Relaxed structures: Cu2Ni3Sn2

Films of Cu2Ni3Sn2 with (001) faces were cut to different thicknesses. Each has the bulk's composition, and bare surfaces. Indices refer to the conventional cell of the ordered crystal (C2/m). The in-plane lattice was held at the bulk's, and all atoms relaxed.

The (001) surface of Cu2Ni3Sn2 (C2/m), 4.8 Å film, relaxed in PBE (VASP):
7
Lattice="6.1187 -0.0001 0 -1.3506 3.8347 0 0 0 16.3456" pbc="T T F"
Ni 3.017 1.062 6.636
Sn 0.962 2.494 6.74
Cu 3.5 3.388 7.365
Ni 0.99 0.349 8.173
Cu 3.249 1.144 8.981
Sn -0.332 2.038 9.606
Ni 3.732 3.47 9.71

The (001) surface of Cu2Ni3Sn2 (C2/m), 9.7 Å film, relaxed in PBE (VASP):
14
Lattice="6.1187 -0.0001 0 -1.3506 3.8347 0 0 0 21.193" pbc="T T F"
Sn 0.653 2.385 6.552
Ni 2.735 0.963 6.705
Cu 3.135 3.259 7.526
Ni 0.681 0.24 7.968
Cu 3.071 1.081 9.061
Sn -0.258 2.064 9.604
Ni 3.711 3.462 9.839
Ni 4.028 1.419 11.354
Sn 1.879 2.817 11.589
Cu 4.669 3.8 12.132
Ni 2.29 0.807 13.225
Cu 4.604 1.622 13.667
Ni 0.236 0.083 14.488
Sn 0.967 2.496 14.641

The (001) surface of Cu2Ni3Sn2 (C2/m), 14.5 Å film, relaxed in PBE (VASP):
21
Lattice="6.1187 -0.0001 0 -1.3506 3.8347 0 0 0 26.0404" pbc="T T F"
Sn 0.664 2.389 6.548
Ni 2.744 0.966 6.696
Cu 3.124 3.255 7.54
Ni 0.67 0.236 7.936
Cu 3.013 1.061 9.067
Sn -0.366 2.026 9.542
Ni 3.669 3.447 9.863
Ni 3.944 1.389 11.371
Sn 1.785 2.784 11.505
Cu 4.43 3.715 12.277
Ni 1.981 0.698 13.02
Cu 4.3 1.514 13.763
Sn 0.826 2.446 14.535
Ni 0.018 0.006 14.669
Ni 5.061 1.783 16.178
Sn 2.977 3.204 16.499
Cu 0.948 0.334 16.974
Ni 3.291 1.159 18.104
Cu -0.513 1.975 18.501
Ni 1.218 0.429 19.345
Sn 1.947 2.841 19.492
